TiHfCr (Imma)

This crystal was modelled from TiTaCr (Imma) by replacing Ta by Hf.

We optimised the atoms and lattice with plane-wave r2SCAN in our DFT code, keeping the symmetry. For comparison we relaxed it with the hybrid HSE06 (our DFT code), PBEsol (our DFT code) and the machine-learned potential MACE-MPA-0.

Computing times, on virtual CPUs of a shared AMD EPYC server
Method | k-points | One run
r2SCAN (our DFT code) | 11×11×11 | 2.1 min on 1 CPU
PBEsol (our DFT code) | 11×11×11 | 78 s on 1 CPU
OFR2 (VASP) | 11×11×11 | not given
r2SCAN (our DFT code, second run) | 11×11×11 | 79 s on 1 CPU
HSE06 (our DFT code) | 9×9×9 | 44 s on 12 CPUs
HSEsol (our DFT code) | 9×9×9 | 52 s on 12 CPUs
MACE-MPA-0 | n/a | under 1 s on 1 CPU
PBEsol+DMFT (w2dynamics) | 8×8×8 | not given
One run is the wall time to compute the 6-atom cell from scratch, at fixed geometry with those k-points, plus any analysis of its bands, orbitals and charges, which differs between methods. DMFT's k-points and times are for primitive cells, which can have fewer atoms, and one run covers its bands and all the iterations of its loop.

The properties listed below are for a state with no moment on Cr. HSE06 tends to make a metal's bands too wide and its moments too large, so a GGA is often nearer to measurement. The density of states is a broadened average over interpolated bands, and can be 20% or more from the value at the Fermi level itself.

data_TiHfCr
_symmetry_space_group_name_H-M 'Imma'
_symmetry_Int_Tables_number 74
_cell_length_a 4.934
_cell_length_b 5.638
_cell_length_c 7.139
_cell_angle_alpha 90
_cell_angle_beta 90
_cell_angle_gamma 90
loop_
_atom_site_label
_atom_site_fract_x
_atom_site_fract_y
_atom_site_fract_z
Ti1 0 0 0
Cr1 0.25 0.25 0.75
Hf1 0 0.25 0.3817

Property | r2SCAN | HSE06 | PBEsol | MACE-MPA-0
Formation energy (eV/atom) | 0.193 | 0.491 | 0.058 | 0.015
Volume per atom (Å³) | 16.55 | 16.62 | 16.05 | 16.70
Bulk modulus (GPa) | 140 | n/a | 146 | 138
Density of states at E_F (states/eV per atom) | 1.56 | 0.99 | 1.55 | n/a
Shear modulus (GPa) | 16 | n/a | 22 | 45
Debye temperature from elasticity (K) | 176 | n/a | 204 | 290
Highest phonon at Γ (cm⁻¹) | n/a | n/a | 299 | 242

It has no band gap in r2SCAN, and the states at the Fermi level are mainly Cr d, Hf d and Ti d. It has none in HSE06 or HSEsol either. Dynamical mean-field theory (PBEsol+DMFT in w2dynamics; U = 4.5 eV and J = 0.7 eV on Cr d; U = 3.7 eV and J = 0.57 eV on Ti d) describes the paramagnet at 600 K. Such results depend on U and J. The paramagnet is a Fermi liquid. It has a mass enhancement of 1.3 and no large unscreened d moment.

At 0 K, PBEsol finds it unstable, with imaginary vibration at the zone centre (down to 86i cm⁻¹). In r2SCAN it is unstable against its elements.